Relaxed structures: HfZrO4

One point defect at a time was put into HfZrO4: Zr vacancy; Hf interstitial; Cu interstitial. The perfect cell has 24 atoms. Its lattice was held, and the atoms relaxed.

A neutral Zr vacancy in HfZrO4 (P-4m2), 24-atom cell, spin-polarized, relaxed in PBEsol (VASP):
{"group": "I-4m2", "cell": {"a": 7.138, "c": 10.308}, "sites": [["Hf", "8g", 0.2485, 0.2485, 0], ["O", "8i", 0, 0.2164, 0.8924], ["O", "8i", 0, 0.2183, 0.3833], ["O", "8i", 0, 0.2626, 0.622], ["O", "8i", 0, 0.2758, 0.1305], ["Zr", "2c", 0, 0.5, 0.25], ["Zr", "4e", 0, 0, 0.2411]]}

A neutral Hf interstitial in HfZrO4 (P-4m2), 24-atom cell, relaxed in PBEsol (VASP):
25
Lattice="-5.0476 0 5.0476 5.0476 0 5.0476 0 5.1542 5.0476" pbc="T T T"
O 1.202 1.17 3.75
O -1.302 1.358 3.811
Hf -0.099 0 5.048
Hf 4.947 0 5.048
Zr 2.422 2.58 5.177
O -1.416 1.166 6.331
O 3.66 1.198 6.342
O 1.113 1.34 6.268
O -3.971 1.398 6.261
O -1.298 3.782 6.257
O 1.2 3.98 6.325
Hf 2.426 0.121 7.565
Zr -2.618 2.577 7.571
Zr 0.035 2.577 7.571
Hf 4.808 2.577 7.571
Hf 2.426 5.033 7.577
O 1.2 1.174 8.818
O -1.416 3.988 8.812
O 3.66 3.957 8.801
O -1.298 1.372 8.886
O -3.971 3.756 8.882
O 1.113 3.814 8.874
Zr 2.422 2.574 9.966
O -1.302 3.796 11.332
O 1.202 3.984 11.393

A neutral Cu interstitial in HfZrO4 (P-4m2), 24-atom cell, spin-polarized, relaxed in PBEsol (VASP):
{"group": "I-4m2", "cell": {"a": 7.138, "c": 10.308}, "sites": [["Cu", "2d", 0, 0.5, 0.75], ["Hf", "2a", 0, 0, 0], ["Hf", "2b", 0, 0, 0.5], ["Hf", "4f", 0, 0.5, 0.0061], ["O", "8i", 0, 0.2354, 0.6061], ["O", "8i", 0, 0.2367, 0.1078], ["O", "8i", 0, 0.2692, 0.8611], ["O", "8i", 0, 0.2762, 0.3605], ["Zr", "8h", 0.242, 0.258, 0.25]]}
